Relaxed structures: In6GaTe6Se

One point defect at a time was put into In6GaTe6Se: Ga-on-Te antisite (site 1 of 6); Te vacancy (site 4 of 6). The perfect cell has 42 atoms. Its lattice was held, and the atoms relaxed.

In6GaTe6Se (Cm), relaxed in PBEsol:
{"group": "Cm", "cell": {"a": 7.418, "b": 4.283, "c": 24.727, "beta": 95.74}, "sites": [["Ga", "2a", 0.2883, 0, 0.8651], ["In", "2a", 0.0749, 0.5, 0.7262], ["In", "2a", 0.1432, 0, 0.4295], ["In", "2a", 0.2109, 0.5, 0.1337], ["In", "2a", 0.36, 0.5, 0.5777], ["In", "2a", 0.4278, 0, 0.2819], ["In", "2a", 0.4949, 0.5, 0.9853], ["Se", "2a", 0.1414, 0.5, 0.9253], ["Te", "2a", 0.0013, 0.5, 0.5039], ["Te", "2a", 0.0696, 0, 0.2075], ["Te", "2a", 0.2175, 0, 0.6502], ["Te", "2a", 0.2856, 0.5, 0.3553], ["Te", "2a", 0.3535, 0, 0.0627], ["Te", "2a", 0.4313, 0.5, 0.7957]]}

A neutral Ga-on-Te antisite (site 1 of 6) in In6GaTe6Se (Cm), 42-atom cell, relaxed in PBEsol:
42
Lattice="-6.4243 -3.7091 0 6.4243 -3.7091 0 2.1414 1.2364 24.6029" pbc="T T T"
Te -0.044 -4.927 1.512
Te -2.148 -1.284 1.512
Te 2.184 -1.212 1.504
In 2.116 -6.171 3.257
In 0.026 -2.458 3.256
In 4.279 -2.5 3.257
Te -2.135 -3.706 5.145
Te 2.145 -3.702 5.141
Te 0.008 0 5.141
In -0.001 -4.938 6.928
In -2.135 -1.241 6.928
In 2.15 -1.232 6.925
Te -4.278 -2.473 8.753
Te 0.002 -2.472 8.758
Te 4.285 -2.469 8.753
In -2.147 -3.712 10.596
In 2.155 -3.713 10.587
In 6.427 -3.696 10.587
Te 0.01 -4.924 12.359
Te -2.118 -1.239 12.359
Te 2.118 -1.25 12.359
In -4.282 -2.475 14.206
In 4.282 -2.471 14.206
In -0.002 -2.474 14.377
Te -2.237 -3.764 15.99
Te 2.237 -3.763 15.996
Te 6.426 -3.599 15.996
In 0.001 -4.618 18.01
In -1.858 -1.4 18.01
In 1.848 -1.406 18.014
Te -4.286 -2.482 19.624
Te 4.273 -2.471 19.624
Ga 0.002 -2.472 20.16
Ga -2.134 -3.705 21.078
Ga 2.125 -3.716 21.088
Ga -0.014 -0.011 21.088
Se 3.837 -4.695 22.713
Se 6.418 -1.747 22.713
Se 2.586 -0.979 22.708
In 0.01 -2.467 23.76
In -4.287 -2.476 24.295
In 4.277 -2.475 24.295

A neutral Te vacancy (site 4 of 6) in In6GaTe6Se (Cm), 42-atom cell, relaxed in PBEsol:
41
Lattice="-6.4243 -3.7091 0 6.4243 -3.7091 0 2.1414 1.2364 24.6029" pbc="T T T"
Te -0.008 -5.012 1.578
Te -2.156 -1.331 1.554
Te 2.131 -1.334 1.554
In -4.277 -2.597 3.395
In 4.272 -2.587 3.394
In -0.024 -2.512 3.416
Te -2.158 -3.862 5.13
Te 2.139 -3.851 5.099
Te 0 -0.099 5.111
In 2.086 -1.359 7.114
In -2.163 -1.331 7.06
In 0 -3.882 7.655
Te 1.977 -6.167 8.766
Te 4.438 -2.484 8.756
In -0.007 -1.082 9.831
In -2.092 -3.585 10.4
In 2.145 -3.61 10.452
Te -0.013 -4.837 12.416
Te 4.272 -4.794 12.421
Te 2.144 -1.075 12.391
In 2.143 -6.06 14.122
In 0.009 -2.421 14.099
In 4.262 -2.342 14.121
Te -2.142 -3.607 15.985
Te 2.14 -3.612 15.986
Te 6.418 -3.637 15.962
In -0.005 -4.896 17.81
In 4.293 -4.886 17.827
In 2.13 -1.174 17.81
Te 2.138 -6.152 19.553
Te 0.008 -2.437 19.56
Te 4.273 -2.432 19.554
Ga -2.139 -3.69 21.291
Ga 2.134 -3.694 21.285
Ga 6.417 -3.701 21.293
Se -0.007 -4.972 22.801
Se -2.139 -1.276 22.803
Se 2.107 -1.28 22.786
In 0.001 -2.532 24.313
In 4.256 -2.525 24.295
In 2.132 1.19 24.312
